Relaxed structures: AgAuCuSn

Films of AgAuCuSn with (11-20) faces were cut to different thicknesses. Each has the bulk's composition, and bare surfaces. The in-plane lattice was held at the bulk's, and all atoms relaxed.

The (11-20) surface of AgAuCuSn (P3m1), 8.4 Å film, relaxed in PBEsol (VASP):
16
Lattice="5.0706 0 0 0 7.237 0 0 0 19.2632" pbc="T T F"
Sn 1.051 3.652 6.447
Cu 5.05 1.26 6.48
Au 2.522 1.302 6.572
Ag 3.957 6.171 6.721
Cu 0.011 4.741 8.564
Au 2.561 4.694 8.579
Sn 1.079 7.192 8.558
Ag 4.05 2.349 8.657
Ag 4.05 5.967 10.606
Cu 0.011 1.123 10.699
Au 2.561 1.075 10.684
Sn 1.079 3.573 10.705
Ag 3.957 2.552 12.542
Au 2.522 4.921 12.691
Sn 1.051 0.033 12.816
Cu 5.05 4.879 12.784
